Relaxed structures: HfRh2Zn

In HfRh2Zn, a fraction x of the Zn atoms was replaced by Ga. Every composition used one cell of 12 atoms with 3 of these sites, and the atoms and the lattice relaxed.

HfRh2Zn (Immm), relaxed in r2SCAN:
{"group": "Immm", "cell": {"a": 4.401, "b": 4.403, "c": 6.23}, "sites": [["Hf", "2a", 0, 0, 0], ["Rh", "4j", 0, 0.5, 0.25], ["Zn", "2c", 0, 0, 0.5]]}

HfRh2Zn (started in Immm), relaxed in HSE12:
{"group": "I4/mmm", "cell": {"a": 4.401, "c": 6.225}, "sites": [["Hf", "2a", 0, 0, 0], ["Rh", "4d", 0, 0.5, 0.25], ["Zn", "2b", 0, 0, 0.5]]}

Hf3Rh6Zn2Ga (Immm), relaxed in PBEsol:
{"group": "Immm", "cell": {"a": 4.393, "b": 6.192, "c": 13.179}, "sites": [["Ga", "2d", 0, 0.5, 0], ["Hf", "2a", 0, 0, 0], ["Hf", "4i", 0, 0, 0.3316], ["Rh", "4h", 0, 0.2477, 0.5], ["Rh", "8l", 0, 0.2512, 0.1659], ["Zn", "4j", 0, 0.5, 0.3336]]}

Hf3Rh6Zn2Ga (Immm), relaxed in HSE06:
{"group": "Immm", "cell": {"a": 4.413, "b": 6.224, "c": 13.245}, "sites": [["Ga", "2d", 0, 0.5, 0], ["Hf", "2a", 0, 0, 0], ["Hf", "4i", 0, 0, 0.3316], ["Rh", "4h", 0, 0.2473, 0.5], ["Rh", "8l", 0, 0.2515, 0.1657], ["Zn", "4j", 0, 0.5, 0.3336]]}

Hf3Rh6Zn2Ga (Immm), relaxed in HSE12:
{"group": "Immm", "cell": {"a": 4.407, "b": 6.217, "c": 13.228}, "sites": [["Ga", "2d", 0, 0.5, 0], ["Hf", "2a", 0, 0, 0], ["Hf", "4i", 0, 0, 0.3316], ["Rh", "4h", 0, 0.2472, 0.5], ["Rh", "8l", 0, 0.2515, 0.1657], ["Zn", "4j", 0, 0.5, 0.3336]]}

Hf3Rh6ZnGa2 (Immm), unstable to distortion according to a learned potential, relaxed in PBEsol:
{"group": "Immm", "cell": {"a": 4.441, "b": 6.096, "c": 13.322}, "sites": [["Ga", "4j", 0, 0.5, 0.1668], ["Hf", "2c", 0, 0, 0.5], ["Hf", "4i", 0, 0, 0.1649], ["Rh", "4g", 0, 0.2522, 0], ["Rh", "8l", 0, 0.2489, 0.3324], ["Zn", "2b", 0, 0.5, 0.5]]}

Hf3Rh6ZnGa2 (Immm), unstable to distortion according to a learned potential, relaxed in HSE12:
{"group": "Immm", "cell": {"a": 4.439, "b": 6.154, "c": 13.316}, "sites": [["Ga", "4j", 0, 0.5, 0.1668], ["Hf", "2c", 0, 0, 0.5], ["Hf", "4i", 0, 0, 0.165], ["Rh", "4g", 0, 0.2527, 0], ["Rh", "8l", 0, 0.2486, 0.3321], ["Zn", "2b", 0, 0.5, 0.5]]}

HfRh2Ga (I4/mmm), relaxed in PBEsol:
{"group": "I4/mmm", "cell": {"a": 4.487, "c": 6.008}, "sites": [["Ga", "2b", 0, 0, 0.5], ["Hf", "2a", 0, 0, 0], ["Rh", "4d", 0, 0.5, 0.25]]}

HfRh2Ga (started in I4/mmm), relaxed in HSE12:
{"group": "Immm", "cell": {"a": 4.494, "b": 4.496, "c": 6.033}, "sites": [["Ga", "2c", 0, 0, 0.5], ["Hf", "2a", 0, 0, 0], ["Rh", "4j", 0, 0.5, 0.25]]}
